Relaxed structures: MgLaYAl

The Mg and Al atoms of MgLaYAl were arranged in different patterns on the sites that they share. All patterns used one cell of 16 atoms with 8 of these sites, and the atoms and the lattice relaxed.

MgLaYAl (F-43m), relaxed in r2SCAN (our DFT code):
{"group": "F-43m", "cell": {"a": 7.567}, "sites": [["Al", "4c", 0.25, 0.25, 0.25], ["La", "4a", 0, 0, 0], ["Mg", "4d", 0.25, 0.25, 0.75], ["Y", "4b", 0, 0, 0.5]]}

MgLaYAl (F-43m), relaxed in optB88-vdW (VASP):
{"group": "F-43m", "cell": {"a": 7.532}, "sites": [["Al", "4c", 0.25, 0.25, 0.25], ["La", "4a", 0, 0, 0], ["Mg", "4d", 0.25, 0.25, 0.75], ["Y", "4b", 0, 0, 0.5]]}

MgLaYAl (F-43m), relaxed in vdW-DF2 (VASP):
{"group": "F-43m", "cell": {"a": 7.666}, "sites": [["Al", "4c", 0.25, 0.25, 0.25], ["La", "4a", 0, 0, 0], ["Mg", "4d", 0.25, 0.25, 0.75], ["Y", "4b", 0, 0, 0.5]]}

MgLaYAl (P42/mmc), relaxed in r2SCAN (our DFT code):
{"group": "P4_2/mmc", "cell": {"a": 5.344, "c": 7.627}, "sites": [["Al", "2e", 0, 0, 0.25], ["La", "2c", 0, 0.5, 0], ["Mg", "2f", 0.5, 0.5, 0.25], ["Y", "2d", 0, 0.5, 0.5]]}

MgLaYAl (P42/mmc), relaxed in PBEsol (our DFT code):
{"group": "P4_2/mmc", "cell": {"a": 5.264, "c": 7.531}, "sites": [["Al", "2e", 0, 0, 0.25], ["La", "2c", 0, 0.5, 0], ["Mg", "2f", 0.5, 0.5, 0.25], ["Y", "2d", 0, 0.5, 0.5]]}

MgLaYAl (P42/mmc), relaxed in vdW-DF2 (VASP):
{"group": "P4_2/mmc", "cell": {"a": 5.412, "c": 7.727}, "sites": [["Al", "2e", 0, 0, 0.25], ["La", "2c", 0, 0.5, 0], ["Mg", "2f", 0.5, 0.5, 0.25], ["Y", "2d", 0, 0.5, 0.5]]}

MgLaYAl (P-43m), relaxed in PBEsol (our DFT code):
{"group": "P-43m", "cell": {"a": 7.489}, "sites": [["Al", "1b", 0.5, 0.5, 0.5], ["Al", "3c", 0, 0.5, 0.5], ["La", "4e", 0.2543, 0.2543, 0.7457], ["Mg", "1a", 0, 0, 0], ["Mg", "3d", 0, 0, 0.5], ["Y", "4e", 0.259, 0.259, 0.259]]}

MgLaYAl (P-43m), relaxed in optB88-vdW (VASP):
{"group": "P-43m", "cell": {"a": 7.557}, "sites": [["Al", "1b", 0.5, 0.5, 0.5], ["Al", "3c", 0, 0.5, 0.5], ["La", "4e", 0.2532, 0.2532, 0.7468], ["Mg", "1a", 0, 0, 0], ["Mg", "3d", 0, 0, 0.5], ["Y", "4e", 0.2589, 0.2589, 0.2589]]}

MgLaYAl (P-43m), relaxed in vdW-DF2 (VASP):
{"group": "P-43m", "cell": {"a": 7.691}, "sites": [["Al", "1b", 0.5, 0.5, 0.5], ["Al", "3c", 0, 0.5, 0.5], ["La", "4e", 0.2529, 0.2529, 0.7471], ["Mg", "1a", 0, 0, 0], ["Mg", "3d", 0, 0, 0.5], ["Y", "4e", 0.2586, 0.2586, 0.2586]]}

MgLaYAl (P4/nmm), relaxed in r2SCAN (our DFT code):
{"group": "P4/nmm", "origin": 2, "cell": {"a": 5.361, "c": 7.653}, "sites": [["Al", "2b", 0.25, 0.75, 0.5], ["La", "2c", 0.25, 0.25, 0.2593], ["Mg", "2a", 0.25, 0.75, 0], ["Y", "2c", 0.25, 0.25, 0.7312]]}

MgLaYAl (P4/nmm), relaxed in PBEsol (our DFT code):
{"group": "P4/nmm", "origin": 2, "cell": {"a": 5.264, "c": 7.605}, "sites": [["Al", "2b", 0.25, 0.75, 0.5], ["La", "2c", 0.25, 0.25, 0.2604], ["Mg", "2a", 0.25, 0.75, 0], ["Y", "2c", 0.25, 0.25, 0.7318]]}

MgLaYAl (P4/nmm), relaxed in vdW-DF2 (VASP):
{"group": "P4/nmm", "origin": 2, "cell": {"a": 5.423, "c": 7.759}, "sites": [["Al", "2b", 0.25, 0.75, 0.5], ["La", "2c", 0.25, 0.25, 0.2571], ["Mg", "2a", 0.25, 0.75, 0], ["Y", "2c", 0.25, 0.25, 0.7326]]}
